Relaxed structures: YNi2B2C

Hydrostatic pressure was applied to YNi2B2C. The atoms and the lattice relaxed at each pressure.

YNi2B2C (I4/mmm), at 5 GPa, relaxed in PBE (Quantum ESPRESSO):
{"group": "I4/mmm", "cell": {"a": 3.51, "c": 10.334}, "sites": [["B", "4e", 0, 0, 0.1437], ["C", "2a", 0, 0, 0], ["Ni", "4d", 0, 0.5, 0.25], ["Y", "2b", 0, 0, 0.5]]}

YNi2B2C (I4/mmm), at 5 GPa, relaxed in PBEsol (VASP):
{"group": "I4/mmm", "cell": {"a": 3.479, "c": 10.216}, "sites": [["B", "4e", 0, 0, 0.1455], ["C", "2a", 0, 0, 0], ["Ni", "4d", 0, 0.5, 0.25], ["Y", "2b", 0, 0, 0.5]]}

YNi2B2C (I4/mmm), at 10 GPa, relaxed in PBE (Quantum ESPRESSO):
{"group": "I4/mmm", "cell": {"a": 3.484, "c": 10.246}, "sites": [["B", "4e", 0, 0, 0.1443], ["C", "2a", 0, 0, 0], ["Ni", "4d", 0, 0.5, 0.25], ["Y", "2b", 0, 0, 0.5]]}

YNi2B2C (I4/mmm), at 10 GPa, relaxed in PBEsol (VASP):
{"group": "I4/mmm", "cell": {"a": 3.455, "c": 10.135}, "sites": [["B", "4e", 0, 0, 0.1459], ["C", "2a", 0, 0, 0], ["Ni", "4d", 0, 0.5, 0.25], ["Y", "2b", 0, 0, 0.5]]}

YNi2B2C (I4/mmm), at 15 GPa, relaxed in PBE (Quantum ESPRESSO):
{"group": "I4/mmm", "cell": {"a": 3.46, "c": 10.165}, "sites": [["B", "4e", 0, 0, 0.1448], ["C", "2a", 0, 0, 0], ["Ni", "4d", 0, 0.5, 0.25], ["Y", "2b", 0, 0, 0.5]]}

YNi2B2C (I4/mmm), at 15 GPa, relaxed in PBEsol (VASP):
{"group": "I4/mmm", "cell": {"a": 3.433, "c": 10.061}, "sites": [["B", "4e", 0, 0, 0.1463], ["C", "2a", 0, 0, 0], ["Ni", "4d", 0, 0.5, 0.25], ["Y", "2b", 0, 0, 0.5]]}

YNi2B2C (I4/mmm), at 15 GPa, relaxed in r2SCAN (VASP):
{"group": "I4/mmm", "cell": {"a": 3.45, "c": 10.122}, "sites": [["B", "4e", 0, 0, 0.1456], ["C", "2a", 0, 0, 0], ["Ni", "4d", 0, 0.5, 0.25], ["Y", "2b", 0, 0, 0.5]]}
